Ru2RhNi2Pt5 (R-3m)

This crystal was modelled from Ru2RhNi2Al5 (R-3m; itself made from RuAl by substitution) by replacing Al by Pt.

The geometry is from r2SCAN (VASP, 450 eV cutoff) under symmetry constraints. Values from the machine-learned potential SevenNet-l3i5 follow a separate relaxation.

Computing times, on virtual CPUs of a shared Intel Xeon server
Method | k-points | One run
r2SCAN (VASP) | 9×9×9 | not given
r2SCAN (GPAW) | 9×9×9 | 33 min on 8 CPUs
r2SCAN-L (VASP) | 9×9×9 | not given
r2SCAN+rVV10 (VASP) | 9×9×9 | not given
SevenNet-l3i5 | n/a | under 1 s on 1 CPU
One run is the wall time to compute the 10-atom cell from scratch, at fixed geometry with those k-points, plus any analysis of its bands, orbitals and charges, which differs between methods.

A machine-learned potential finds that this structure, once disturbed, distorts and gains at least 198 meV per atom. The properties listed below are for a state with no moment on Ni. The density of states is a broadened average over interpolated bands, and can be 20% or more from the value at the Fermi level itself.

The crystal is trigonal, R-3m (No. 166, hexagonal axes), with a = 4.308 Å, c = 26.482 Å. Its sites are Pt 6c (0, 0, 0.2095), 6c (0, 0, 0.3961), 3a (0, 0, 0); Ni 6c (0, 0, 0.3032); Ru 6c (0, 0, 0.1080); Rh 3b (0, 0, 1/2).

Property | Method and value
Formation energy (eV/atom) | r2SCAN gives 0.210, SevenNet-l3i5 gives 0.063
Volume per atom (Å³) | r2SCAN gives 14.19, SevenNet-l3i5 gives 14.49
Density of states at E_F (states/eV per atom) | r2SCAN gives 1.45

It has no band gap in r2SCAN, and the states at the Fermi level are mainly Pt d and Ru d.

At 0 K, SevenNet-l3i5 finds it unstable against strain. In r2SCAN it is unstable against its elements.